Monoclinic FeCSi from first principles

This crystal was built from FeBSi (C2/m) by replacing B by C.

PBEsol: plane-wave DFT (GPAW), gave the structure
MACE-MPA-0: machine-learned potential, relaxed for itself
r2SCAN: meta-GGA DFT (VASP), at the PBEsol geometry

Computing times, on virtual CPUs of a shared Intel Xeon server
Method | k-points | One run
PBEsol (GPAW) | 13×13×7 | 2.7 min on 8 CPUs
r2SCAN (VASP) | 13×13×7 | not given
MACE-MPA-0 | n/a | under 1 s on 1 CPU
PBEsol+DMFT (w2dynamics) | 12×12×6 | not given
One run is the wall time to compute the 6-atom cell from scratch, at fixed geometry with those k-points, plus any analysis of its bands, orbitals and charges, which differs between methods. DMFT's k-points and times are for primitive cells, which can have fewer atoms, and one run covers its bands and all the iterations of its loop.

A machine-learned potential finds that this structure, once disturbed, distorts and gains at least 5 meV per atom. The formation energy's elemental references include diamond-cubic C. The density of states is a broadened average over interpolated bands, and can be 20% or more from the value at the Fermi level itself. Bulk FeCSi was computed with parallel spins. At its relaxed geometry under PBEsol, one antiparallel start ends about 15 meV per magnetic atom lower, so the moment, gap and stability given are not the ground state's.

{"space_group": "C2/m (No. 12)", "abc_angstrom": [7.156, 2.97, 5.554], "angles": [90, 106.57, 90], "sites": [["C", "4i", 0.5169, 0, 0.3754], ["Si", "4i", 0.1167, 0, 0.8686], ["Fe", "4i", 0.2091, 0, 0.303]]}

At 0 K, MACE-MPA-0 finds no imaginary vibration in a supercell of 48 atoms. In PBEsol it is unstable against its elements.

Formation energy (eV/atom): PBEsol gives 0.174, MACE-MPA-0 gives 0.211
Spin moment per atom (μB): PBEsol gives 0.14, r2SCAN gives 0.22
Volume per atom (Å³): PBEsol gives 9.43, MACE-MPA-0 gives 9.31
Bulk modulus (GPa): MACE-MPA-0 gives 115
Density of states at E_F (states/eV per atom): PBEsol gives 0.39, r2SCAN gives 0.28

It has no band gap in PBEsol, and the states at the Fermi level are mainly Fe d. Dynamical mean-field theory (PBEsol+DMFT in w2dynamics; U = 6.6 eV and J = 0.82 eV on Fe d) describes the paramagnet at 600 K. Such results depend on U and J. The paramagnet is a Fermi liquid. It has a mass enhancement of 1.6 and no large unscreened d moment.